Computed properties of Zr4GaGeC2 (P-6m2)

This crystal was built from Zr4GaSnC2 (P-6m2) by replacing Sn by Ge.

We optimised the atoms and lattice with plane-wave PBEsol in our DFT code, keeping the symmetry. For comparison we relaxed it with the machine-learned potential PET-OMAD-S and r2SCAN (our DFT code).

Computing times, on virtual CPUs of a shared AMD EPYC server
Method | k-points | One run
PBEsol (our DFT code) | 14×14×3 | 45 s on 1 CPU
r2SCAN (our DFT code) | 14×14×3 | 67 s on 1 CPU
MS-B86bl (VASP) | 14×14×3 | not given
HSE03 (our DFT code) | 11×11×3 | 57 s on 6 CPUs
HSE06 (our DFT code) | 11×11×3 | 64 s on 6 CPUs
PET-OMAD-S | n/a | under 1 s on 1 CPU
One run is the wall time to compute the 8-atom cell from scratch, at fixed geometry with those k-points, plus any analysis of its bands, orbitals and charges, which differs between methods.

The formation energy's elemental references include diamond-cubic C. The resistivity is only the part that phonons cause in a perfect, ordered crystal, by the Boltzmann equation with harmonic phonons and no thermal expansion. In tests, half of 74 compounds measured 1.1 to 2 times r2SCAN's value, or 1.2 to 2.1 times PBEsol's, in part from their defects. A quarter measured more, carbides often several times as much, and a few about a third less than was computed. The mean over directions is the inverse of the mean conductivity, and is near a polycrystal's value.

data_Zr4GaGeC2
_symmetry_space_group_name_H-M 'P-6m2'
_symmetry_Int_Tables_number 187
_cell_length_a 3.303
_cell_length_b 3.303
_cell_length_c 13.855
_cell_angle_alpha 90
_cell_angle_beta 90
_cell_angle_gamma 120
loop_
_atom_site_label
_atom_site_fract_x
_atom_site_fract_y
_atom_site_fract_z
C1 0.3333 0.6667 0.2525
Ga1 0.6667 0.3333 0
Zr1 0.6667 0.3333 0.3437
Zr2 0 0 0.1623
Ge1 0 0 0.5

Property | PBEsol | PET-OMAD-S | r2SCAN
Formation energy (eV/atom) | −0.860 | −0.862 | −0.904
Volume per atom (Å³) | 16.37 | 16.34 | 16.78
Resistivity from phonons at 300 K (mean over directions), in μΩ cm | 25.4 | n/a | n/a
Bulk modulus (GPa) | 146 | 130 | n/a

It has no band gap in PBEsol, and the states at the Fermi level are mainly Zr d. It has none in HSE03 or HSE06 either.

At 0 K, PBEsol finds no imaginary vibration in a supercell of 400 atoms.